Relaxed structures: NbW2MoSi8

Biaxial strain was applied to NbW2MoSi8 in the (010) plane. Positive strain is tensile. Indices refer to the conventional cell of the ordered crystal (P2/m). The atoms and the rest of the lattice relaxed, so that the only stress is the imposed one.

NbW2MoSi8 (P2/m), +0.75% biaxial strain in the (010) plane, relaxed in LDA (VASP):
{"group": "P2/m", "cell": {"a": 6.454, "b": 3.182, "c": 8.571, "beta": 112.1}, "sites": [["Mo", "1d", 0.5, 0, 0], ["Nb", "1h", 0.5, 0.5, 0.5], ["Si", "2m", 0.1628, 0, 0.3327], ["Si", "2m", 0.3301, 0, 0.6669], ["Si", "2n", 0.169, 0.5, 0.8364], ["Si", "2n", 0.3327, 0.5, 0.1639], ["W", "1a", 0, 0, 0], ["W", "1f", 0, 0.5, 0.5]]}

NbW2MoSi8 (P2/m), +1.5% biaxial strain in the (010) plane, relaxed in LDA (VASP):
{"group": "P2/m", "cell": {"a": 6.502, "b": 3.164, "c": 8.635, "beta": 112.1}, "sites": [["Mo", "1d", 0.5, 0, 0], ["Nb", "1h", 0.5, 0.5, 0.5], ["Si", "2m", 0.1627, 0, 0.3329], ["Si", "2m", 0.3296, 0, 0.6666], ["Si", "2n", 0.1693, 0.5, 0.8368], ["Si", "2n", 0.3325, 0.5, 0.1637], ["W", "1a", 0, 0, 0], ["W", "1f", 0, 0.5, 0.5]]}

NbW2MoSi8 (P2/m), +2.25% biaxial strain in the (010) plane, relaxed in LDA (VASP):
{"group": "P2/m", "cell": {"a": 6.55, "b": 3.147, "c": 8.699, "beta": 112.1}, "sites": [["Mo", "1d", 0.5, 0, 0], ["Nb", "1h", 0.5, 0.5, 0.5], ["Si", "2m", 0.1625, 0, 0.333], ["Si", "2m", 0.3291, 0, 0.6664], ["Si", "2n", 0.1696, 0.5, 0.8372], ["Si", "2n", 0.3323, 0.5, 0.1634], ["W", "1a", 0, 0, 0], ["W", "1f", 0, 0.5, 0.5]]}

NbW2MoSi8 (P2/m), +2.25% biaxial strain in the (010) plane, other dimensions held, relaxed in LDA (VASP):
{"group": "P2/m", "cell": {"a": 6.55, "b": 3.2, "c": 8.699, "beta": 112.1}, "sites": [["Mo", "1d", 0.5, 0, 0], ["Nb", "1h", 0.5, 0.5, 0.5], ["Si", "2m", 0.1626, 0, 0.3334], ["Si", "2m", 0.3291, 0, 0.6661], ["Si", "2n", 0.1695, 0.5, 0.8374], ["Si", "2n", 0.3321, 0.5, 0.1631], ["W", "1a", 0, 0, 0], ["W", "1f", 0, 0.5, 0.5]]}
